Crystal record: YScAl4 (Pmma)

This crystal was derived from LaAl2 (Fd-3m) by making a 2 + 2 superlattice of La and Sc (001) planes, then replacing La by Y.

Method
We optimised the atoms and lattice with plane-wave r2SCAN in VASP, keeping the symmetry. For comparison we relaxed it with PBEsol (VASP) and the machine-learned potential SevenNet-l3i5.

Computing times, on virtual CPUs of a shared Intel Xeon server
Method | k-points | One run
r2SCAN (VASP) | 6×6×4 | not given
r2SCAN (GPAW) | 6×6×4 | 5.5 min on 8 CPUs
PBEsol (VASP) | 6×6×4 | not given
SCAN (VASP) | 6×6×4 | not given
SevenNet-l3i5 | n/a | under 1 s on 1 CPU
One run is the wall time to compute the 12-atom cell from scratch, at fixed geometry with those k-points, plus any analysis of its bands, orbitals and charges, which differs between methods.

The density of states is a broadened average over interpolated bands, and can be 20% or more from the value at the Fermi level itself.

Properties
Property | r2SCAN | PBEsol | SevenNet-l3i5
Formation energy (eV/atom) | −0.561 | −0.516 | −0.525
Volume per atom (Å³) | 19.09 | 18.84 | 19.32
Bulk modulus (GPa) | n/a | n/a | 81
Density of states within 0.4 eV of E_F (states/eV per atom) | 0.51 | 0.56 | n/a

It has no band gap in r2SCAN.

Stability
At 0 K, SevenNet-l3i5 finds no imaginary vibration in a supercell of 48 atoms.

Structure
data_YScAl4
_symmetry_space_group_name_H-M 'Pmma'
_symmetry_Int_Tables_number 51
_cell_length_a 5.454
_cell_length_b 5.448
_cell_length_c 7.71
_cell_angle_alpha 90
_cell_angle_beta 90
_cell_angle_gamma 90
loop_
_atom_site_label
_atom_site_fract_x
_atom_site_fract_y
_atom_site_fract_z
Al1 0 0 0
Al2 0 0.5 0.5
Al3 0.25 0.2532 0.246
Sc1 0.75 0.5 0.1196
Y1 0.25 0 0.6291